Relaxed structures: HgZnS2

In HgZnS2, one Zn atom in 8 was replaced by Li or Ga. All runs used one cell of 32 atoms, in which the atoms and the lattice relaxed.

HgZnS2 (I-42d), relaxed in r2SCAN:
{"group": "I-42d", "cell": {"a": 5.686, "c": 11.134}, "sites": [["Hg", "4a", 0, 0, 0], ["S", "8d", 0.2157, 0.75, 0.625], ["Zn", "4b", 0, 0, 0.5]]}

HgZnS2 (I-42d), relaxed in r2SCAN+rVV10:
{"group": "I-42d", "cell": {"a": 5.661, "c": 11.072}, "sites": [["Hg", "4a", 0, 0, 0], ["S", "8d", 0.2156, 0.75, 0.625], ["Zn", "4b", 0, 0, 0.5]]}

Li substituting for Zn in HgZnS2 (I-42d), 1 in 8, relaxed in r2SCAN:
{"group": "I-4", "cell": {"a": 7.987, "c": 22.539}, "sites": [["Hg", "4e", 0, 0, 0.2533], ["Hg", "4f", 0, 0.5, 0.5029], ["Hg", "8g", 0.2444, 0.25, 0.6277], ["Li", "2d", 0, 0.5, 0.75], ["S", "8g", 0.0133, 0.2361, 0.439], ["S", "8g", 0.0164, 0.7339, 0.1875], ["S", "8g", 0.0172, 0.2306, 0.9367], ["S", "8g", 0.0219, 0.7355, 0.6858], ["Zn", "2a", 0, 0, 0], ["Zn", "2b", 0, 0, 0.5], ["Zn", "2c", 0, 0.5, 0.25], ["Zn", "8g", 0.2448, 0.2507, 0.376]]}

Li substituting for Zn in HgZnS2 (I-42d), 1 in 8, relaxed in PBEsol:
{"group": "I-4", "cell": {"a": 7.915, "c": 22.428}, "sites": [["Hg", "4e", 0, 0, 0.2531], ["Hg", "4f", 0, 0.5, 0.5028], ["Hg", "8g", 0.2447, 0.2498, 0.6273], ["Li", "2d", 0, 0.5, 0.75], ["S", "8g", 0.0128, 0.2368, 0.439], ["S", "8g", 0.0156, 0.7347, 0.1875], ["S", "8g", 0.0167, 0.2312, 0.9366], ["S", "8g", 0.021, 0.7357, 0.6859], ["Zn", "2a", 0, 0, 0], ["Zn", "2b", 0, 0, 0.5], ["Zn", "2c", 0, 0.5, 0.25], ["Zn", "8g", 0.2447, 0.2506, 0.3758]]}

Li substituting for Zn in HgZnS2 (I-42d), 1 in 8, relaxed in r2SCAN+rVV10:
{"group": "I-4", "cell": {"a": 7.949, "c": 22.41}, "sites": [["Hg", "4e", 0, 0, 0.2533], ["Hg", "4f", 0, 0.5, 0.5029], ["Hg", "8g", 0.2439, 0.2502, 0.628], ["Li", "2d", 0, 0.5, 0.75], ["S", "8g", 0.0129, 0.2361, 0.4389], ["S", "8g", 0.0163, 0.7339, 0.1875], ["S", "8g", 0.0172, 0.2305, 0.9367], ["S", "8g", 0.0226, 0.7346, 0.6862], ["Zn", "2a", 0, 0, 0], ["Zn", "2b", 0, 0, 0.5], ["Zn", "2c", 0, 0.5, 0.25], ["Zn", "8g", 0.2446, 0.2509, 0.376]]}

Ga substituting for Zn in HgZnS2 (I-42d), 1 in 8, relaxed in r2SCAN:
{"group": "I-4", "cell": {"a": 8.096, "c": 22.254}, "sites": [["Ga", "2d", 0, 0.5, 0.75], ["Hg", "4e", 0, 0, 0.2465], ["Hg", "4f", 0, 0.5, 0.0018], ["Hg", "8g", 0.2438, 0.2506, 0.1217], ["S", "8g", 0.0143, 0.7293, 0.6884], ["S", "8g", 0.0181, 0.7311, 0.1874], ["S", "8g", 0.0181, 0.2336, 0.9381], ["S", "8g", 0.021, 0.2301, 0.4367], ["Zn", "2a", 0, 0, 0], ["Zn", "2b", 0, 0, 0.5], ["Zn", "2c", 0, 0.5, 0.25], ["Zn", "8g", 0.2466, 0.2495, 0.8745]]}

Ga substituting for Zn in HgZnS2 (I-42d), 1 in 8, relaxed in PBEsol:
{"group": "I-4", "cell": {"a": 8.019, "c": 22.177}, "sites": [["Ga", "2d", 0, 0.5, 0.75], ["Hg", "4e", 0, 0, 0.2469], ["Hg", "4f", 0, 0.5, 0.0016], ["Hg", "8g", 0.2445, 0.2503, 0.1224], ["S", "8g", 0.014, 0.7317, 0.688], ["S", "8g", 0.0171, 0.2343, 0.9381], ["S", "8g", 0.0173, 0.732, 0.1874], ["S", "8g", 0.0194, 0.2312, 0.4369], ["Zn", "2a", 0, 0, 0], ["Zn", "2b", 0, 0, 0.5], ["Zn", "2c", 0, 0.5, 0.25], ["Zn", "8g", 0.2471, 0.249, 0.8749]]}

Ga substituting for Zn in HgZnS2 (I-42d), 1 in 8, relaxed in r2SCAN+rVV10:
{"group": "I-4", "cell": {"a": 8.061, "c": 22.116}, "sites": [["Ga", "2d", 0, 0.5, 0.75], ["Hg", "4e", 0, 0, 0.2468], ["Hg", "4f", 0, 0.5, 0.002], ["Hg", "8g", 0.2435, 0.2505, 0.1216], ["S", "8g", 0.0138, 0.7295, 0.6882], ["S", "8g", 0.0181, 0.7311, 0.1875], ["S", "8g", 0.0183, 0.2338, 0.9382], ["S", "8g", 0.0212, 0.23, 0.4367], ["Zn", "2a", 0, 0, 0], ["Zn", "2b", 0, 0, 0.5], ["Zn", "2c", 0, 0.5, 0.25], ["Zn", "8g", 0.2465, 0.2497, 0.8744]]}
